Monoclinic Pr2NiPtO6 from first principles

The starting structure is Materials Project mp-1209764.

Method
VASP relaxed the atoms and the lattice in PBE+U, with PBE PAW potentials (O, Ni_pv, Pr_3, Pt), a 520 eV cutoff, Gaussian smearing of 0.05 eV, U = 6.2 eV on Ni d and 5×4×3 k-points along the computed cell's own vectors. r2SCAN was run once at that geometry, with no U, from the same starting spins. The spins are collinear and spin–orbit coupling is left out, so no moment has an orbital part. An atom's moment is the part within a sphere round it, so the atoms' moments needn't add up to the cell's. In a test, such moments on V to Ni lay typically 0.2 to 0.4 μB from measured ordered moments. In a test, a search of spin orders like the one below ended with antiparallel spins for three in four known antiferromagnets, and with parallel ones for seven in eight ferromagnets.

Computing times, on virtual CPUs of a shared server
Method | k-points | Work | Runs | Total CPU time
PBE+U (VASP) | 5×4×3 | 1 cell of 20 atoms, relaxed | 4 | 2.2 h
r2SCAN (VASP) | 5×4×3 | 1 cell of 20 atoms, fixed geometry | 1 | 75 min
A total includes any relaxation, mostly from another method's geometry, and further runs for band edges, spin states, other properties or references, whose cells and meshes can differ.

The 4f electrons of Pr are frozen in the core, as in Pr³⁺, so no computed moment includes theirs. By Hund's rules the free ion has 3.2 μB, from spin and orbit together, and a crystal's field can lower that. The PBE+U formation energy is against the pure elements, each relaxed by the same method but with no U on Ni. It includes the fitted corrections of Wang et al. (2021) that the Materials Project uses: −0.687 eV for each O and −2.541 eV for each Ni. In a test on known compounds, such values lay typically 0.05 eV per atom from measured enthalpies, and over 0.18 in one case of ten. It doesn't show whether the crystal is stable against other compounds.

Structure
The crystal is monoclinic (P21/c). Its 20-atom cell in JSON:
{"lattice_angstrom": [[5.51, 0.0, -0.004], [0.0, 5.7987, 0.0], [-5.5071, 0.0, 7.8962]], "species": ["O", "O", "O", "O", "O", "O", "O", "O", "O", "O", "O", "O", "Ni", "Ni", "Pr", "Pr", "Pr", "Pr", "Pt", "Pt"], "fractional": [[0.8498, 0.9712, 0.7514], [0.1502, 0.0288, 0.2486], [0.1502, 0.4712, 0.7486], [0.8498, 0.5288, 0.2514], [0.7554, 0.2954, 0.9485], [0.2446, 0.7046, 0.0515], [0.2446, 0.7954, 0.5515], [0.7554, 0.2046, 0.4485], [0.6496, 0.801, 0.9497], [0.3504, 0.199, 0.0503], [0.3504, 0.301, 0.5503], [0.6496, 0.699, 0.4497], [0.5, 0.0, 0.5], [0.5, 0.5, 0.0], [0.7317, 0.5652, 0.7495], [0.2683, 0.4348, 0.2505], [0.2683, 0.0652, 0.7505], [0.7317, 0.9348, 0.2495], [0.0, 0.0, 0.0], [0.0, 0.5, 0.5]]}

Spin moments in μB, without the 4f electrons of Pr, in the same order of atoms:
PBE+U: 0.02 0.02 0.02 0.02 0.03 0.03 0.03 0.03 0.02 0.02 0.02 0.02 1.76 1.76 0.00 0.00 0.00 0.00 0.06 0.06
r2SCAN: 0.04 0.04 0.04 0.04 0.04 0.04 0.04 0.04 0.04 0.04 0.04 0.04 1.62 1.62 0.00 0.00 0.00 0.00 0.09 0.09

Results
Net spin moment of the 20-atom cell, without the 4f electrons of Pr: PBE+U gives 4.00 μB, r2SCAN gives 4.00 μB
Formation energy: PBE+U gives −2.491 eV/atom
Volume: PBE+U gives 12.61 Å³ per atom

In PBE+U the state given has parallel spins, and a gap at the computed k-points. Its spins started with sizes of 3 μB on Ni. The crystal was first relaxed from a start with parallel spins, and one other pattern of signs was then tried at that geometry. The first state is the one given. The other had antiparallel spins that cancel, and lay within 1 meV per atom of Ni of it, above or below. So small a difference leaves the true order open. The relaxation kept the symmetry of the atoms and their starting spins. Any distortions of under 0.02 Å were then averaged out.